Relaxed structures: B3As2Sb

In B3As2Sb, one As atom in 10 was replaced by Si, Ge or Te. All runs used one cell of 30 atoms, in which the atoms and the lattice relaxed.

B3As2Sb (Imm2), relaxed in LDA (VASP):
{"group": "Imm2", "cell": {"a": 3.461, "b": 10.393, "c": 4.907}, "sites": [["As", "4d", 0, 0.3313, 0.9985], ["B", "2b", 0, 0.5, 0.7804], ["B", "4d", 0, 0.1767, 0.7357], ["Sb", "2a", 0, 0, 0.0013]]}

Si substituting for As in B3As2Sb (Imm2), 1 in 10, relaxed in LDA (VASP):
30
Lattice="-5.1773 5.1868 -2.4568 5.1769 5.1862 2.4564 6.8976 -0.0001 -4.9023" pbc="T T T"
Sb 6.895 0.016 -4.892
As 3.443 3.428 -4.893
As 6.899 3.427 -4.892
As 3.437 6.939 -4.905
As 6.897 6.938 -4.894
B 0 5.204 -3.859
B 3.452 5.187 -3.835
B 6.9 5.182 -3.828
B 3.473 1.838 -3.588
B 6.877 1.837 -3.585
B 3.449 8.54 -3.608
B 6.897 8.546 -3.608
As 1.729 1.752 -2.452
Sb -1.715 5.191 -2.464
Sb 1.712 5.188 -2.466
As 1.712 8.624 -2.45
Si 5.17 1.75 -2.444
Sb 5.172 5.164 -2.445
Sb 8.623 5.199 -2.434
As 5.171 8.623 -2.437
B 5.176 3.323 -1.164
B -1.726 3.357 -1.158
B 1.729 3.358 -1.158
B -1.723 7.02 -1.157
B 1.724 7.019 -1.16
B 5.174 7.01 -1.157
As 3.457 3.437 0.005
As 3.448 6.936 0.008
B 3.449 5.187 1.082
B 6.905 5.188 1.08

Ge substituting for As in B3As2Sb (Imm2), 1 in 10, relaxed in LDA (VASP):
30
Lattice="-5.1869 5.1935 -2.4602 5.1867 5.1931 2.4599 6.9111 0 -4.9103" pbc="T T T"
Sb 6.912 0.013 -4.909
As 3.444 3.435 -4.904
As 3.454 6.948 -4.915
As 6.914 6.946 -4.902
B 0.001 5.182 -3.839
B 3.459 5.194 -3.841
B 6.911 5.186 -3.837
B 3.448 1.839 -3.613
B 6.922 1.838 -3.612
B 3.455 8.552 -3.615
B 6.908 8.559 -3.617
As 1.725 1.754 -2.456
Ge 5.18 1.752 -2.452
Sb -1.721 5.194 -2.46
Sb 1.722 5.192 -2.466
Sb 5.182 5.178 -2.451
As 1.72 8.639 -2.451
Sb 8.633 5.203 -2.443
As 5.181 8.63 -2.442
B -1.733 3.357 -1.157
B 1.738 3.362 -1.16
B -1.719 7.029 -1.157
B 1.727 7.028 -1.162
B 5.179 7.02 -1.158
B 5.187 3.358 -1.145
As 0.005 3.433 0.003
As 3.464 3.444 0.012
As 3.451 6.946 0.007
B 3.452 5.198 1.088
B 6.923 5.195 1.082

Te substituting for As in B3As2Sb (Imm2), 1 in 10, relaxed in LDA (VASP):
30
Lattice="-5.2439 5.2273 -2.4664 5.2449 5.2294 2.4688 6.9854 -0.0005 -4.9201" pbc="T T T"
As 3.469 3.478 -4.938
As 3.536 6.992 -4.912
As 6.996 6.993 -4.913
B -0.002 5.109 -3.76
B 3.491 5.226 -3.845
B 6.979 5.222 -3.85
B 3.351 1.848 -3.699
B 7.125 1.848 -3.698
B 3.495 8.608 -3.618
B 6.979 8.612 -3.624
Te 5.237 1.761 -2.46
Sb 8.713 5.21 -2.48
Sb 5.239 5.253 -2.473
As 5.239 8.662 -2.455
As 1.705 1.765 -2.45
Sb -1.766 5.22 -2.436
Sb 1.773 5.224 -2.447
As 1.771 8.702 -2.434
B -1.757 3.364 -1.152
B 1.764 3.381 -1.16
B -1.717 7.08 -1.151
B 1.745 7.08 -1.153
B 5.247 3.493 -1.067
B 5.219 7.072 -1.147
As 0.011 3.479 -0.023
As 3.484 3.478 0.039
As 3.481 6.995 0.009
B 3.484 5.247 1.094
B 7.009 5.233 1.09
Sb 5.251 5.212 2.433
